KAlGeO4 (P63)

This crystal was modelled from RbAlGeO4 (P63; itself made from KAlSiO4 by substitution) by replacing Rb by K.

How was it computed?
PBE: plane-wave DFT (VASP), gave the structure
HSE06@PBE: hybrid DFT (GPAW), at the PBE geometry
MACE-MPA-0: machine-learned potential, relaxed for itself

Computing times, on virtual CPUs of a shared server
Method | k-points | One run
PBE (VASP) | 6×6×3 | not given
HSE06@PBE (GPAW) | 3×3×2 | 2.6 min on 4 CPUs
MACE-MPA-0 | n/a | under 1 s on 1 CPU
One run is the wall time to compute the 14-atom cell from scratch, at fixed geometry with those k-points, plus any analysis of its bands, orbitals and charges, which differs between methods.

A machine-learned potential finds that this structure, once disturbed, distorts and gains at least 6 meV per atom.

Where are the atoms?
The crystal is hexagonal (P63). Its primitive cell in extended XYZ format, in Å:
14
Lattice="5.3185 0 0 -2.6592 4.6059 0 0 0 9.1323" pbc="T T T"
O 3.642 2.902 9.055
O -0.692 4.605 4.489
O 1.675 2.903 4.489
O 0.984 1.703 9.055
O 3.351 0.001 9.055
O -0.983 1.704 4.489
O 2.659 1.535 6.775
O 0 3.071 2.209
Al 0 3.071 0.459
Al 2.659 1.535 5.025
Ge 2.659 1.535 8.53
Ge 0 3.071 3.963
K 0 0 6.755
K 0 0 2.189

What does the calculation predict?
Property | PBE | HSE06@PBE | MACE-MPA-0
Band gap (eV) | 3.71 | 5.47 | n/a
Formation energy (eV/atom) | −2.276 | n/a | −2.427
Volume per atom (Å³) | 15.98 | n/a | 16.10
Harmonic-mean electron mass (m_e) | 0.462 | n/a | n/a

In PBE the gap is indirect; the valence edge is mainly O p; the conduction edge is mainly O s and Ge s.

What is known of its stability?
At 0 K, PBE finds it unstable, with imaginary vibration at the zone centre (down to 25i cm⁻¹).